Relaxed structures: MoC

Shear strain was applied to MoC between [1-100] and [11-20]. The strain is the decrease of the right angle between them, in hundredths of a radian. Only the atoms relaxed in the strained cells.

MoC (P-6m2), +0.75% shear strain between [1-100] and [11-20], relaxed in PBE (VASP):
{"group": "Pm", "cell": {"a": 2.908, "b": 2.826, "c": 2.918, "beta": 119.68}, "sites": [["C", "1b", 0.6667, 0.5, 0.3338], ["Mo", "1a", 0, 0, 0.9995]]}

MoC (P-6m2), +1.5% shear strain between [1-100] and [11-20], relaxed in PBE (VASP):
{"group": "Pm", "cell": {"a": 2.899, "b": 2.826, "c": 2.918, "beta": 119.35}, "sites": [["C", "1b", 0.6666, 0.5, 0.3343], ["Mo", "1a", 0, 0, 0.999]]}

MoC (P-6m2), +2.25% shear strain between [1-100] and [11-20], relaxed in PBE (VASP):
{"group": "Pm", "cell": {"a": 2.889, "b": 2.826, "c": 2.918, "beta": 119.03}, "sites": [["C", "1b", 0.6666, 0.5, 0.3348], ["Mo", "1a", 0.0001, 0, 0.9985]]}

MoC (P-6m2), +2.25% shear strain between [1-100] and [11-20], relaxed in r2SCAN (VASP):
{"group": "Pm", "cell": {"a": 2.888, "b": 2.82, "c": 2.916, "beta": 119.03}, "sites": [["C", "1b", 0.6666, 0.5, 0.3347], ["Mo", "1a", 0.0001, 0, 0.9986]]}
